Relaxed structures: HfZr4MoN6

In HfZr4MoN6, every Mo atom was replaced by Ta or W. Each began in the structure of HfZr4MoN6, and the atoms and the lattice relaxed within its symmetry.

HfZr4MoN6 (P3m1), relaxed in LDA (VASP):
{"group": "P3m1", "cell": {"a": 3.086, "c": 16.248}, "sites": [["Hf", "1a", 0, 0, 0.5849], ["Mo", "1a", 0, 0, 0.9161], ["N", "1b", "1/3", "2/3", 0.1653], ["N", "1b", "1/3", "2/3", 0.3336], ["N", "1b", "1/3", "2/3", 0.503], ["N", "1b", "1/3", "2/3", 0.6663], ["N", "1b", "1/3", "2/3", 0.8384], ["N", "1b", "1/3", "2/3", 0.9934], ["Zr", "1a", 0, 0, 0.2491], ["Zr", "1c", "2/3", "1/3", 0.0828], ["Zr", "1c", "2/3", "1/3", 0.4176], ["Zr", "1c", "2/3", "1/3", 0.7495]]}

HfZr4MoN6 (P3m1), relaxed in r2SCAN-L (VASP):
{"group": "P3m1", "cell": {"a": 3.129, "c": 16.52}, "sites": [["Hf", "1a", 0, 0, 0.5845], ["Mo", "1a", 0, 0, 0.9162], ["N", "1b", "1/3", "2/3", 0.1662], ["N", "1b", "1/3", "2/3", 0.3336], ["N", "1b", "1/3", "2/3", 0.5031], ["N", "1b", "1/3", "2/3", 0.6653], ["N", "1b", "1/3", "2/3", 0.8381], ["N", "1b", "1/3", "2/3", 0.9937], ["Zr", "1a", 0, 0, 0.2494], ["Zr", "1c", "2/3", "1/3", 0.0837], ["Zr", "1c", "2/3", "1/3", 0.4175], ["Zr", "1c", "2/3", "1/3", 0.7488]]}

HfZr4MoN6 (P3m1), relaxed in r2SCAN+SOC (our DFT code):
{"group": "P3m1", "cell": {"a": 3.123, "c": 16.485}, "sites": [["Hf", "1a", 0, 0, 0.5846], ["Mo", "1a", 0, 0, 0.9163], ["N", "1b", "1/3", "2/3", 0.166], ["N", "1b", "1/3", "2/3", 0.3334], ["N", "1b", "1/3", "2/3", 0.5029], ["N", "1b", "1/3", "2/3", 0.6657], ["N", "1b", "1/3", "2/3", 0.8385], ["N", "1b", "1/3", "2/3", 0.9934], ["Zr", "1a", 0, 0, 0.2493], ["Zr", "1c", "2/3", "1/3", 0.0836], ["Zr", "1c", "2/3", "1/3", 0.4174], ["Zr", "1c", "2/3", "1/3", 0.7489]]}

HfZr4TaN6 (P3m1), relaxed in PBEsol (our DFT code):
{"group": "P3m1", "cell": {"a": 3.116, "c": 16.352}, "sites": [["Hf", "1a", 0, 0, 0.5842], ["N", "1b", "1/3", "2/3", 0.1657], ["N", "1b", "1/3", "2/3", 0.3337], ["N", "1b", "1/3", "2/3", 0.5021], ["N", "1b", "1/3", "2/3", 0.6662], ["N", "1b", "1/3", "2/3", 0.8373], ["N", "1b", "1/3", "2/3", 0.995], ["Ta", "1a", 0, 0, 0.9163], ["Zr", "1a", 0, 0, 0.2496], ["Zr", "1c", "2/3", "1/3", 0.0836], ["Zr", "1c", "2/3", "1/3", 0.4173], ["Zr", "1c", "2/3", "1/3", 0.749]]}

HfZr4TaN6 (P3m1), relaxed in LDA (VASP):
{"group": "P3m1", "cell": {"a": 3.099, "c": 16.271}, "sites": [["Hf", "1a", 0, 0, 0.5841], ["N", "1b", "1/3", "2/3", 0.1658], ["N", "1b", "1/3", "2/3", 0.3339], ["N", "1b", "1/3", "2/3", 0.5026], ["N", "1b", "1/3", "2/3", 0.6658], ["N", "1b", "1/3", "2/3", 0.8371], ["N", "1b", "1/3", "2/3", 0.995], ["Ta", "1a", 0, 0, 0.9161], ["Zr", "1a", 0, 0, 0.2497], ["Zr", "1c", "2/3", "1/3", 0.0836], ["Zr", "1c", "2/3", "1/3", 0.4176], ["Zr", "1c", "2/3", "1/3", 0.7488]]}

HfZr4TaN6 (P3m1), relaxed in r2SCAN+SOC (our DFT code):
{"group": "P3m1", "cell": {"a": 3.134, "c": 16.488}, "sites": [["Hf", "1a", 0, 0, 0.5842], ["N", "1b", "1/3", "2/3", 0.1659], ["N", "1b", "1/3", "2/3", 0.3337], ["N", "1b", "1/3", "2/3", 0.5025], ["N", "1b", "1/3", "2/3", 0.6657], ["N", "1b", "1/3", "2/3", 0.8372], ["N", "1b", "1/3", "2/3", 0.995], ["Ta", "1a", 0, 0, 0.9162], ["Zr", "1a", 0, 0, 0.2495], ["Zr", "1c", "2/3", "1/3", 0.0837], ["Zr", "1c", "2/3", "1/3", 0.4174], ["Zr", "1c", "2/3", "1/3", 0.7488]]}

HfZr4WN6 (P3m1), relaxed in PBEsol (our DFT code):
{"group": "P3m1", "cell": {"a": 3.094, "c": 16.448}, "sites": [["Hf", "1a", 0, 0, 0.5837], ["N", "1b", "1/3", "2/3", 0.1661], ["N", "1b", "1/3", "2/3", 0.3339], ["N", "1b", "1/3", "2/3", 0.5023], ["N", "1b", "1/3", "2/3", 0.6658], ["N", "1b", "1/3", "2/3", 0.84], ["N", "1b", "1/3", "2/3", 0.9919], ["W", "1a", 0, 0, 0.9162], ["Zr", "1a", 0, 0, 0.2501], ["Zr", "1c", "2/3", "1/3", 0.0852], ["Zr", "1c", "2/3", "1/3", 0.4173], ["Zr", "1c", "2/3", "1/3", 0.7475]]}

HfZr4WN6 (P3m1), relaxed in LDA (VASP):
{"group": "P3m1", "cell": {"a": 3.077, "c": 16.362}, "sites": [["Hf", "1a", 0, 0, 0.5837], ["N", "1b", "1/3", "2/3", 0.1662], ["N", "1b", "1/3", "2/3", 0.3341], ["N", "1b", "1/3", "2/3", 0.5028], ["N", "1b", "1/3", "2/3", 0.6654], ["N", "1b", "1/3", "2/3", 0.8395], ["N", "1b", "1/3", "2/3", 0.9921], ["W", "1a", 0, 0, 0.9161], ["Zr", "1a", 0, 0, 0.2502], ["Zr", "1c", "2/3", "1/3", 0.085], ["Zr", "1c", "2/3", "1/3", 0.4176], ["Zr", "1c", "2/3", "1/3", 0.7473]]}

HfZr4WN6 (P3m1), relaxed in r2SCAN-L (VASP):
{"group": "P3m1", "cell": {"a": 3.116, "c": 16.658}, "sites": [["Hf", "1a", 0, 0, 0.5832], ["N", "1b", "1/3", "2/3", 0.1671], ["N", "1b", "1/3", "2/3", 0.3342], ["N", "1b", "1/3", "2/3", 0.5029], ["N", "1b", "1/3", "2/3", 0.6643], ["N", "1b", "1/3", "2/3", 0.84], ["N", "1b", "1/3", "2/3", 0.9916], ["W", "1a", 0, 0, 0.9161], ["Zr", "1a", 0, 0, 0.2507], ["Zr", "1c", "2/3", "1/3", 0.0861], ["Zr", "1c", "2/3", "1/3", 0.4175], ["Zr", "1c", "2/3", "1/3", 0.7463]]}

HfZr4WN6 (P3m1), relaxed in r2SCAN+SOC (our DFT code):
{"group": "P3m1", "cell": {"a": 3.111, "c": 16.615}, "sites": [["Hf", "1a", 0, 0, 0.5833], ["N", "1b", "1/3", "2/3", 0.1668], ["N", "1b", "1/3", "2/3", 0.334], ["N", "1b", "1/3", "2/3", 0.5027], ["N", "1b", "1/3", "2/3", 0.6648], ["N", "1b", "1/3", "2/3", 0.8406], ["N", "1b", "1/3", "2/3", 0.9913], ["W", "1a", 0, 0, 0.9161], ["Zr", "1a", 0, 0, 0.2505], ["Zr", "1c", "2/3", "1/3", 0.0859], ["Zr", "1c", "2/3", "1/3", 0.4174], ["Zr", "1c", "2/3", "1/3", 0.7466]]}
